Magnetic moments of ErMn3Ni4O12 (Im-3)

The starting structure is that of YFe4Cu3O12 (Im-3), with Y replaced by Er, Cu replaced by Mn, and Fe replaced by Ni.

Method
VASP relaxed the atoms and the lattice in PBE+U, with PBE PAW potentials (O, Mn_pv, Ni_pv, Er_3), a 520 eV cutoff, Gaussian smearing of 0.05 eV, U = 3.9 eV on Mn d, U = 6.2 eV on Ni d and 5×5×5 k-points along the computed cell's own vectors. r2SCAN was run once at that geometry, with no U, from the same starting spins. The spins are collinear and spin–orbit coupling is left out, so no moment has an orbital part. An atom's moment is the part within a sphere round it, so the atoms' moments needn't add up to the cell's. In a test, such moments on V to Ni lay typically 0.2 to 0.4 μB from measured ordered moments. In a test, a search of spin orders like the one below ended with antiparallel spins for three in four known antiferromagnets, and with parallel ones for seven in eight ferromagnets.

Computing times, on virtual CPUs of a shared Intel Xeon server
Method | k-points | Work | Runs | Total CPU time
PBE+U (VASP) | 5×5×5 | 1 cell of 20 atoms, relaxed | 10 | 18 h
r2SCAN (VASP) | 5×5×5 | 1 cell of 20 atoms, fixed geometry | 1 | 24 min
A total includes any relaxation, mostly from another method's geometry, and further runs for band edges, spin states, other properties or references, whose cells and meshes can differ.

The 4f electrons of Er are frozen in the core, as in Er³⁺, so no computed moment includes theirs. By Hund's rules the free ion has 9 μB, from spin and orbit together, and a crystal's field can lower that. In a metal, r2SCAN tends to overstate moments. The PBE+U formation energy is against the pure elements, each relaxed by the same method but with no U on Mn or Ni. It includes the fitted corrections of Wang et al. (2021) that the Materials Project uses: −0.687 eV for each O, −1.668 eV for each Mn and −2.541 eV for each Ni. In a test on known compounds, such values lay typically 0.05 eV per atom from measured enthalpies, and over 0.18 in one case of ten. It doesn't show whether the crystal is stable against other compounds.

Structure
The crystal is cubic, Im-3 (No. 204), with a = 7.357 Å. These and the sites are of the conventional cell, and the computed one has 20 atoms.

Element | Site | Position | Spin moment in PBE+U, without the 4f electrons of Er (μB) | Spin moment in r2SCAN, without the 4f electrons of Er (μB)
O | 24g | 0, 0.1752, 0.3033 | −0.14 | −0.01
Mn | 6b | 0, 0, 1/2 | 3.93 | 3.81
Ni | 8c | 1/4, 1/4, 1/4 | 1.40 | 1.04
Er | 2a | 0, 0, 0 | 0.07 | 0.06

Results
Net spin moment of the 20-atom cell, without the 4f electrons of Er: PBE+U gives 16.00 μB, r2SCAN gives 16.00 μB
Formation energy: PBE+U gives −1.719 eV/atom
Volume: PBE+U gives 9.96 Å³ per atom

In PBE+U the state given has parallel spins, and no gap or one of under 0.1 eV. Its spins started with sizes of 5 μB on Mn and 1 μB on Ni. The crystal was first relaxed from a start with parallel spins, and two other patterns of signs were then tried at that geometry. The first state is the one given. The nearest other had antiparallel spins that don't cancel, with a net moment of 8.00 μB for this cell, and lay 69 meV per atom of Mn or Ni above it. An order that wasn't tried may lie lower. The relaxation kept the symmetry of the atoms and their starting spins. Any distortions of under 0.02 Å were then averaged out.